Computed properties of CsLiZrF6 (P-31c)

This crystal was modelled from CsLiZrF6 (P312) by rearranging the Li and Zr atoms into a pattern of space group P-31c.

VASP relaxed the cell in HSE06, with PBE PAW potentials (Li_sv, F, Zr_sv, Cs_sv), a 520 eV cutoff, Gaussian smearing of 0.02 eV, 25% exact exchange screened at 0.2 1/Å, and energies, forces and stresses corrected to twice the k-points along each axis by r2SCAN's change. A copy was also relaxed with r2SCAN (VASP) and the machine-learned potential PET-MAD-S 1.6+D3(BJ).

Computing times, on virtual CPUs of a shared Intel Xeon server
Method | k-points | One run
HSE06 (VASP) | 3×3×2 | 11 min on 16 CPUs
r2SCAN (VASP) | 4×4×2 | 2.7 min on 4 CPUs
TPSS (VASP) | 4×4×2 | 7.4 min on 2 CPUs
DD-r2SCANH (VASP) | 3×3×1 | 5.6 min on 6 CPUs
PET-MAD-S 1.6+D3(BJ) | n/a | under 1 s on 1 CPU
One run is the wall time to compute the 18-atom cell from scratch, at fixed geometry with those k-points, plus any analysis of its bands, orbitals and charges, which differs between methods. One run of DD-r2SCANH (VASP) leaves out the run for its permittivity. Semilocal runs correct the energies, forces and stresses of HSE06 (VASP) for a coarse k-mesh, and a single run's time leaves them out.

The HSE06 k-mesh is coarse, which can put its gap about 0.05 eV off.

data_CsLiZrF6
_symmetry_space_group_name_H-M 'P-31c'
_symmetry_Int_Tables_number 163
_cell_length_a 5.505
_cell_length_b 5.505
_cell_length_c 13.027
_cell_angle_alpha 90
_cell_angle_beta 90
_cell_angle_gamma 120
loop_
_atom_site_label
_atom_site_fract_x
_atom_site_fract_y
_atom_site_fract_z
Li1 0.3333 0.6667 0.25
Zr1 0.6667 0.3333 0.25
F1 0.3966 0.0079 0.1625
Cs1 0 0 0

Property | HSE06 | r2SCAN | PET-MAD-S 1.6+D3(BJ)
Band gap (eV) | 9.19 | 7.57 | n/a
Formation energy (eV/atom) | −3.579 | −3.685 | −3.695
Volume per atom (Å³) | 18.99 | 18.46 | 18.20
Bulk modulus (GPa) | n/a | n/a | 28
Harmonic-mean hole mass (m_e) | n/a | 2.07 | n/a

In HSE06 the valence edge is mainly F p. The hybrid DD-r2SCANH in the program VASP disagrees on the band gap, giving 12.69 eV. mTASK in the program VASP has no result, as it failed a test of convergence.

At 0 K, PET-MAD-S 1.6+D3(BJ) finds no imaginary vibration in a supercell of 72 atoms.